Relaxed structures: In2Si2O7

A uniaxial stress strained In2Si2O7 along [100]. Positive strain is tensile. The atoms and the rest of the lattice relaxed, so that the only stress is the imposed one.

In2Si2O7 (C2/m), -2.4% uniaxial strain along [100], relaxed in PBEsol (VASP):
{"group": "C2/m", "cell": {"a": 6.474, "b": 8.728, "c": 4.77, "beta": 102.38}, "sites": [["In", "4g", 0, 0.3088, 0], ["O", "2c", 0, 0, 0.5], ["O", "4i", 0.104, 0.5, 0.2837], ["O", "8j", 0.2359, 0.1566, 0.2185], ["Si", "4i", 0.2256, 0, 0.4079]]}

In2Si2O7 (C2/m), -1.2% uniaxial strain along [100], relaxed in PBEsol (VASP):
{"group": "C2/m", "cell": {"a": 6.554, "b": 8.691, "c": 4.751, "beta": 102.49}, "sites": [["In", "4g", 0, 0.3082, 0], ["O", "2c", 0, 0, 0.5], ["O", "4i", 0.1059, 0.5, 0.2831], ["O", "8j", 0.236, 0.1567, 0.2186], ["Si", "4i", 0.2238, 0, 0.409]]}

In2Si2O7 (C2/m), +1.2% uniaxial strain along [100], relaxed in PBEsol (VASP):
{"group": "C2/m", "cell": {"a": 6.713, "b": 8.632, "c": 4.712, "beta": 102.78}, "sites": [["In", "4g", 0, 0.3071, 0], ["O", "2c", 0, 0, 0.5], ["O", "4i", 0.1091, 0.5, 0.2821], ["O", "8j", 0.2352, 0.157, 0.2184], ["Si", "4i", 0.22, 0, 0.4105]]}

In2Si2O7 (C2/m), +2.4% uniaxial strain along [100], relaxed in PBEsol (VASP):
{"group": "C2/m", "cell": {"a": 6.793, "b": 8.607, "c": 4.694, "beta": 102.97}, "sites": [["In", "4g", 0, 0.3067, 0], ["O", "2c", 0, 0, 0.5], ["O", "4i", 0.1104, 0.5, 0.2818], ["O", "8j", 0.2345, 0.157, 0.2181], ["Si", "4i", 0.2182, 0, 0.411]]}

In2Si2O7 (C2/m), +2.4% uniaxial strain along [100], other dimensions held, relaxed in PBEsol (VASP):
{"group": "C2/m", "cell": {"a": 6.793, "b": 8.659, "c": 4.737, "beta": 102.92}, "sites": [["In", "4g", 0, 0.3076, 0], ["O", "2c", 0, 0, 0.5], ["O", "4i", 0.1108, 0.5, 0.2832], ["O", "8j", 0.2338, 0.1563, 0.2174], ["Si", "4i", 0.2181, 0, 0.4104]]}
